Crystal record: La2ZnCdSi2 (Imm2)

This crystal was built from LaZnSi (I41md) by making a 1 + 1 superlattice of Zn and Cd (110) planes (on the ordered crystal's own axes).

We optimised the atoms and lattice with plane-wave r2SCAN in VASP, keeping the symmetry. We then ran TASK (VASP) on the result. For comparison we relaxed it with PBEsol (VASP) and the machine-learned potential PET-MAD-S 1.6.

Computing times, on virtual CPUs of a shared Intel Xeon server
Method | k-points | One run
r2SCAN (VASP) | 8×8×8 | 4.8 min on 16 CPUs
PBEsol (VASP) | 8×8×8 | 2.3 min on 2 CPUs
TASK (VASP) | 8×8×8 | 8.2 min on 4 CPUs
PET-MAD-S 1.6 | n/a | under 1 s on 1 CPU
One run is the wall time to compute the 6-atom cell from scratch, at fixed geometry with those k-points, plus any analysis of its bands, orbitals and charges, which differs between methods.

TASK is a meta-GGA for band gaps, whose exchange depends strongly on the kinetic energy density, with LDA correlation. The density of states is a broadened average over interpolated bands, and can be 20% or more from the value at the Fermi level itself.

Formation energy (eV/atom): r2SCAN gives −0.639, PBEsol gives −0.582, PET-MAD-S 1.6 gives −0.638
Volume per atom (Å³): r2SCAN gives 23.80, PBEsol gives 22.95, PET-MAD-S 1.6 gives 23.84
Bulk modulus (GPa): PET-MAD-S 1.6 gives 63
Density of states within 0.4 eV of E_F (states/eV per atom): r2SCAN gives 0.58, PBEsol gives 0.66, TASK gives 0.49

It has no band gap in r2SCAN.

At 0 K, PET-MAD-S 1.6 finds no imaginary vibration in a supercell of 24 atoms.

The crystal is orthorhombic (Imm2). Its primitive cell in fractional coordinates:
a, b, c = 4.414, 4.287, 8.149 Å; α, β, γ = 105.25°, 105.71°, 90°
Si 0.4116 0.4116 0.8233
Si 0.173 0.673 0.346
Cd 0.5832 0.5832 0.1664
Zn 0.3329 0.8329 0.6658
La 0.9954 0.9954 0.9909
La 0.7536 0.2536 0.5073